Relaxed structures: InGaO3

In InGaO3, one Ga atom in 6 was replaced by P or Cu. All runs used one cell of 30 atoms, in which the atoms and the lattice relaxed.

InGaO3 (P63/mmc), relaxed in vdW-DF3-opt2 (Quantum ESPRESSO):
{"group": "P6_3/mmc", "cell": {"a": 3.341, "c": 12.118}, "sites": [["Ga", "2c", "1/3", "2/3", 0.25], ["In", "2a", 0, 0, 0], ["O", "2b", 0, 0, 0.25], ["O", "4f", "1/3", "2/3", 0.087]]}

P substituting for Ga in InGaO3 (P63/mmc), 1 in 6, relaxed in r2SCAN (VASP):
{"group": "P-62m", "cell": {"a": 5.824, "c": 11.993}, "sites": [["Ga", "2c", "1/3", "2/3", 0], ["Ga", "3g", 0, 0.3323, 0.5], ["In", "6i", 0, 0.6665, 0.2508], ["O", "2e", 0, 0, 0.1496], ["O", "3f", 0, 0.725, 0], ["O", "3g", 0, 0.6651, 0.5], ["O", "4h", "1/3", "2/3", 0.1575], ["O", "6i", 0, 0.3303, 0.334], ["P", "1a", 0, 0, 0]]}

P substituting for Ga in InGaO3 (P63/mmc), 1 in 6, relaxed in PBEsol (Quantum ESPRESSO):
{"group": "P-62m", "cell": {"a": 5.814, "c": 11.965}, "sites": [["Ga", "2c", "1/3", "2/3", 0], ["Ga", "3g", 0, 0.332, 0.5], ["In", "6i", 0, 0.6664, 0.2507], ["O", "2e", 0, 0, 0.1497], ["O", "3f", 0, 0.7223, 0], ["O", "3g", 0, 0.6649, 0.5], ["O", "4h", "1/3", "2/3", 0.158], ["O", "6i", 0, 0.3301, 0.3333], ["P", "1a", 0, 0, 0]]}

P substituting for Ga in InGaO3 (P63/mmc), 1 in 6, relaxed in vdW-DF3-opt2 (Quantum ESPRESSO):
{"group": "P-62m", "cell": {"a": 5.846, "c": 12.048}, "sites": [["Ga", "2c", "1/3", "2/3", 0], ["Ga", "3g", 0, 0.3322, 0.5], ["In", "6i", 0, 0.6666, 0.2507], ["O", "2e", 0, 0, 0.1502], ["O", "3f", 0, 0.7233, 0], ["O", "3g", 0, 0.6651, 0.5], ["O", "4h", "1/3", "2/3", 0.1578], ["O", "6i", 0, 0.3304, 0.3334], ["P", "1a", 0, 0, 0]]}

P substituting for Ga in InGaO3 (P63/mmc), 1 in 6, relaxed in HSE06 (VASP):
{"group": "P-62m", "cell": {"a": 5.813, "c": 11.974}, "sites": [["Ga", "2c", "1/3", "2/3", 0], ["Ga", "3g", 0, 0.3321, 0.5], ["In", "6i", 0, 0.6664, 0.2503], ["O", "2e", 0, 0, 0.1485], ["O", "3f", 0, 0.725, 0], ["O", "3g", 0, 0.6649, 0.5], ["O", "4h", "1/3", "2/3", 0.1572], ["O", "6i", 0, 0.3299, 0.3331], ["P", "1a", 0, 0, 0]]}

Cu substituting for Ga in InGaO3 (P63/mmc), 1 in 6, relaxed in r2SCAN (VASP):
{"group": "P-62m", "cell": {"a": 5.8, "c": 11.905}, "sites": [["Cu", "1a", 0, 0, 0], ["Ga", "2c", "1/3", "2/3", 0], ["Ga", "3g", 0, 0.331, 0.5], ["In", "6i", 0, 0.6648, 0.2478], ["O", "2e", 0, 0, 0.1556], ["O", "3f", 0, 0.6549, 0], ["O", "3g", 0, 0.6634, 0.5], ["O", "4h", "1/3", "2/3", 0.1653], ["O", "6i", 0, 0.3272, 0.3357]]}

Cu substituting for Ga in InGaO3 (P63/mmc), 1 in 6, relaxed in PBEsol (Quantum ESPRESSO):
{"group": "P-62m", "cell": {"a": 5.788, "c": 11.875}, "sites": [["Cu", "1b", 0, 0, 0.5], ["Ga", "2d", "1/3", "2/3", 0.5], ["Ga", "3f", 0, 0.6689, 0], ["In", "6i", 0, 0.3351, 0.2524], ["O", "2e", 0, 0, 0.3444], ["O", "3f", 0, 0.3366, 0], ["O", "3g", 0, 0.3439, 0.5], ["O", "4h", "1/3", "2/3", 0.3343], ["O", "6i", 0, 0.6727, 0.1648]]}

Cu substituting for Ga in InGaO3 (P63/mmc), 1 in 6, relaxed in vdW-DF3-opt2 (Quantum ESPRESSO):
{"group": "P-62m", "cell": {"a": 5.817, "c": 11.96}, "sites": [["Cu", "1a", 0, 0, 0], ["Ga", "2c", "1/3", "2/3", 0], ["Ga", "3g", 0, 0.3311, 0.5], ["In", "6i", 0, 0.6648, 0.2477], ["O", "2e", 0, 0, 0.1557], ["O", "3f", 0, 0.6556, 0], ["O", "3g", 0, 0.6634, 0.5], ["O", "4h", "1/3", "2/3", 0.1657], ["O", "6i", 0, 0.3272, 0.3353]]}

Cu substituting for Ga in InGaO3 (P63/mmc), 1 in 6, relaxed in HSE06 (VASP):
{"group": "P-62m", "cell": {"a": 5.782, "c": 11.903}, "sites": [["Cu", "1b", 0, 0, 0.5], ["Ga", "2d", "1/3", "2/3", 0.5], ["Ga", "3f", 0, 0.6689, 0], ["In", "6i", 0, 0.3354, 0.2522], ["O", "2e", 0, 0, 0.3455], ["O", "3f", 0, 0.3367, 0], ["O", "3g", 0, 0.3453, 0.5], ["O", "4h", "1/3", "2/3", 0.3344], ["O", "6i", 0, 0.6733, 0.1645]]}
